Relaxed structures: Ca2LaN2

In Ca2LaN2, every N atom was replaced by C, O or P. Each began in the structure of Ca2LaN2, and the atoms and the lattice relaxed within its symmetry.

Ca2LaN2 (R-3m), relaxed in r2SCAN+rVV10:
{"group": "R-3m", "cell": {"a": 3.663, "c": 28.448}, "sites": [["Ca", "6c", 0, 0, 0.2357], ["La", "3a", 0, 0, 0], ["N", "6c", 0, 0, 0.3877]]}

Ca2LaN2 (R-3m), relaxed in HSE06+D3(BJ):
{"group": "R-3m", "cell": {"a": 3.622, "c": 27.777}, "sites": [["Ca", "6c", 0, 0, 0.2341], ["La", "3a", 0, 0, 0], ["N", "6c", 0, 0, 0.3886]]}

Ca2LaC2 (R-3m), unstable to distortion according to a learned potential, relaxed in rVV10:
{"group": "R-3m", "cell": {"a": 3.89, "c": 27.917}, "sites": [["C", "6c", 0, 0, 0.3911], ["Ca", "6c", 0, 0, 0.232], ["La", "3a", 0, 0, 0]]}

Ca2LaC2 (R-3m), unstable to distortion according to a learned potential, relaxed in r2SCAN+rVV10:
{"group": "R-3m", "cell": {"a": 3.872, "c": 28.139}, "sites": [["C", "6c", 0, 0, 0.3899], ["Ca", "6c", 0, 0, 0.2339], ["La", "3a", 0, 0, 0]]}

Ca2LaO2 (R-3m), relaxed in rVV10:
{"group": "R-3m", "cell": {"a": 3.533, "c": 27.703}, "sites": [["Ca", "6c", 0, 0, 0.2281], ["La", "3a", 0, 0, 0], ["O", "6c", 0, 0, 0.3947]]}

Ca2LaO2 (R-3m), relaxed in r2SCAN+rVV10:
{"group": "R-3m", "cell": {"a": 3.489, "c": 27.704}, "sites": [["Ca", "6c", 0, 0, 0.2291], ["La", "3a", 0, 0, 0], ["O", "6c", 0, 0, 0.3946]]}

Ca2LaP2 (R-3m), relaxed in rVV10:
{"group": "R-3m", "cell": {"a": 4.263, "c": 30.844}, "sites": [["Ca", "6c", 0, 0, 0.2293], ["La", "3a", 0, 0, 0], ["P", "6c", 0, 0, 0.3912]]}

Ca2LaP2 (R-3m), relaxed in r2SCAN+rVV10:
{"group": "R-3m", "cell": {"a": 4.243, "c": 31.145}, "sites": [["Ca", "6c", 0, 0, 0.2308], ["La", "3a", 0, 0, 0], ["P", "6c", 0, 0, 0.3901]]}

Ca2LaP2 (R-3m), relaxed in HSE06+D3(BJ):
{"group": "R-3m", "cell": {"a": 4.185, "c": 30.267}, "sites": [["Ca", "6c", 0, 0, 0.2286], ["La", "3a", 0, 0, 0], ["P", "6c", 0, 0, 0.3911]]}

Ca2LaC2 (R-3m), held on the lattice of Ca2LaN2, relaxed in r2SCAN+D3(BJ):
{"group": "R-3m", "cell": {"a": 3.658, "c": 28.299}, "sites": [["C", "6c", 0, 0, 0.3912], ["Ca", "6c", 0, 0, 0.2296], ["La", "3a", 0, 0, 0]]}

Ca2LaC2 (R-3m), held on the lattice of Ca2LaN2, relaxed in rVV10:
{"group": "R-3m", "cell": {"a": 3.694, "c": 28.349}, "sites": [["C", "6c", 0, 0, 0.3917], ["Ca", "6c", 0, 0, 0.2289], ["La", "3a", 0, 0, 0]]}

Ca2LaC2 (R-3m), held on the lattice of Ca2LaN2, relaxed in r2SCAN+rVV10:
{"group": "R-3m", "cell": {"a": 3.663, "c": 28.446}, "sites": [["C", "6c", 0, 0, 0.3908], ["Ca", "6c", 0, 0, 0.23], ["La", "3a", 0, 0, 0]]}
